Relaxed structures: ZrNbCN

In ZrNbCN, every Zr atom was replaced by Ti or Hf. Each began in the structure of ZrNbCN, and the atoms and the lattice relaxed within its symmetry.

ZrNbCN (P4/mmm), relaxed in r2SCAN (VASP):
{"group": "P4/mmm", "cell": {"a": 3.194, "c": 4.587}, "sites": [["C", "1d", 0.5, 0.5, 0.5], ["N", "1a", 0, 0, 0], ["Nb", "1b", 0, 0, 0.5], ["Zr", "1c", 0.5, 0.5, 0]]}

ZrNbCN (P4/mmm), relaxed in BEEF-vdW (VASP):
{"group": "P4/mmm", "cell": {"a": 3.202, "c": 4.593}, "sites": [["C", "1d", 0.5, 0.5, 0.5], ["N", "1a", 0, 0, 0], ["Nb", "1b", 0, 0, 0.5], ["Zr", "1c", 0.5, 0.5, 0]]}

ZrNbCN (P4/mmm), relaxed in LDA (Quantum ESPRESSO):
{"group": "P4/mmm", "cell": {"a": 3.156, "c": 4.512}, "sites": [["C", "1d", 0.5, 0.5, 0.5], ["N", "1a", 0, 0, 0], ["Nb", "1b", 0, 0, 0.5], ["Zr", "1c", 0.5, 0.5, 0]]}

ZrNbCN (P4/mmm), relaxed in LAK (VASP):
{"group": "P4/mmm", "cell": {"a": 3.227, "c": 4.649}, "sites": [["C", "1d", 0.5, 0.5, 0.5], ["N", "1a", 0, 0, 0], ["Nb", "1b", 0, 0, 0.5], ["Zr", "1c", 0.5, 0.5, 0]]}

TiNbCN (P4/mmm), relaxed in r2SCAN (VASP):
{"group": "P4/mmm", "cell": {"a": 3.102, "c": 4.35}, "sites": [["C", "1d", 0.5, 0.5, 0.5], ["N", "1a", 0, 0, 0], ["Nb", "1b", 0, 0, 0.5], ["Ti", "1c", 0.5, 0.5, 0]]}

TiNbCN (P4/mmm), relaxed in BEEF-vdW (VASP):
{"group": "P4/mmm", "cell": {"a": 3.108, "c": 4.36}, "sites": [["C", "1d", 0.5, 0.5, 0.5], ["N", "1a", 0, 0, 0], ["Nb", "1b", 0, 0, 0.5], ["Ti", "1c", 0.5, 0.5, 0]]}

TiNbCN (P4/mmm), relaxed in LDA (Quantum ESPRESSO):
{"group": "P4/mmm", "cell": {"a": 3.06, "c": 4.29}, "sites": [["C", "1d", 0.5, 0.5, 0.5], ["N", "1a", 0, 0, 0], ["Nb", "1b", 0, 0, 0.5], ["Ti", "1c", 0.5, 0.5, 0]]}

HfNbCN (P4/mmm), relaxed in r2SCAN (VASP):
{"group": "P4/mmm", "cell": {"a": 3.168, "c": 4.551}, "sites": [["C", "1d", 0.5, 0.5, 0.5], ["Hf", "1c", 0.5, 0.5, 0], ["N", "1a", 0, 0, 0], ["Nb", "1b", 0, 0, 0.5]]}

HfNbCN (P4/mmm), relaxed in BEEF-vdW (VASP):
{"group": "P4/mmm", "cell": {"a": 3.18, "c": 4.566}, "sites": [["C", "1d", 0.5, 0.5, 0.5], ["Hf", "1c", 0.5, 0.5, 0], ["N", "1a", 0, 0, 0], ["Nb", "1b", 0, 0, 0.5]]}

HfNbCN (P4/mmm), relaxed in LDA (Quantum ESPRESSO):
{"group": "P4/mmm", "cell": {"a": 3.136, "c": 4.485}, "sites": [["C", "1d", 0.5, 0.5, 0.5], ["Hf", "1c", 0.5, 0.5, 0], ["N", "1a", 0, 0, 0], ["Nb", "1b", 0, 0, 0.5]]}

HfNbCN (P4/mmm), relaxed in LAK (VASP):
{"group": "P4/mmm", "cell": {"a": 3.199, "c": 4.613}, "sites": [["C", "1d", 0.5, 0.5, 0.5], ["Hf", "1c", 0.5, 0.5, 0], ["N", "1a", 0, 0, 0], ["Nb", "1b", 0, 0, 0.5]]}

TiNbCN (P4/mmm), held on the lattice of ZrNbCN, relaxed in r2SCAN (VASP):
{"group": "P4/mmm", "cell": {"a": 3.194, "c": 4.587}, "sites": [["C", "1d", 0.5, 0.5, 0.5], ["N", "1a", 0, 0, 0], ["Nb", "1b", 0, 0, 0.5], ["Ti", "1c", 0.5, 0.5, 0]]}

TiNbCN (P4/mmm), held on the lattice of ZrNbCN, relaxed in PBEsol (VASP):
{"group": "P4/mmm", "cell": {"a": 3.173, "c": 4.542}, "sites": [["C", "1d", 0.5, 0.5, 0.5], ["N", "1a", 0, 0, 0], ["Nb", "1b", 0, 0, 0.5], ["Ti", "1c", 0.5, 0.5, 0]]}

TiNbCN (P4/mmm), held on the lattice of ZrNbCN, relaxed in BEEF-vdW (VASP):
{"group": "P4/mmm", "cell": {"a": 3.202, "c": 4.593}, "sites": [["C", "1d", 0.5, 0.5, 0.5], ["N", "1a", 0, 0, 0], ["Nb", "1b", 0, 0, 0.5], ["Ti", "1c", 0.5, 0.5, 0]]}

TiNbCN (P4/mmm), held on the lattice of ZrNbCN, relaxed in LDA (Quantum ESPRESSO):
{"group": "P4/mmm", "cell": {"a": 3.156, "c": 4.512}, "sites": [["C", "1d", 0.5, 0.5, 0.5], ["N", "1a", 0, 0, 0], ["Nb", "1b", 0, 0, 0.5], ["Ti", "1c", 0.5, 0.5, 0]]}
